Relaxed structures: Zn2SSe

In Zn2SSe, one S atom in 7 was replaced by As or Sb. All runs used one cell of 28 atoms, in which the atoms and the lattice relaxed.

As substituting for S in Zn2SSe (R3m), 1 in 7, spin-polarized, relaxed in PBEsol (VASP):
{"group": "R3", "cell": {"a": 10.344, "c": 19.029}, "sites": [["As", "3a", 0, 0, 0.1986], ["S", "9b", 0.0432, 0.234, 0.8646], ["S", "9b", 0.1438, 0.7116, 0.1972], ["Se", "3a", 0, 0, 0.6964], ["Se", "9b", 0.0476, 0.2397, 0.3628], ["Se", "9b", 0.1405, 0.7141, 0.696], ["Zn", "3a", 0, 0, 0.0712], ["Zn", "3a", 0, 0, 0.5678], ["Zn", "9b", 0.0478, 0.2376, 0.7431], ["Zn", "9b", 0.049, 0.2426, 0.2327], ["Zn", "9b", 0.1399, 0.7109, 0.567], ["Zn", "9b", 0.1443, 0.7136, 0.0754]]}

Sb substituting for S in Zn2SSe (R3m), 1 in 7, spin-polarized, relaxed in PBEsol (VASP):
{"group": "R3", "cell": {"a": 10.424, "c": 19.061}, "sites": [["S", "9b", 0.0392, 0.2293, 0.8655], ["S", "9b", 0.1443, 0.7083, 0.197], ["Sb", "3a", 0, 0, 0.1989], ["Se", "3a", 0, 0, 0.697], ["Se", "9b", 0.0482, 0.241, 0.3634], ["Se", "9b", 0.1379, 0.7151, 0.6962], ["Zn", "3a", 0, 0, 0.0595], ["Zn", "3a", 0, 0, 0.5685], ["Zn", "9b", 0.046, 0.2359, 0.744], ["Zn", "9b", 0.0524, 0.2575, 0.2335], ["Zn", "9b", 0.137, 0.7079, 0.5672], ["Zn", "9b", 0.1458, 0.7141, 0.0752]]}
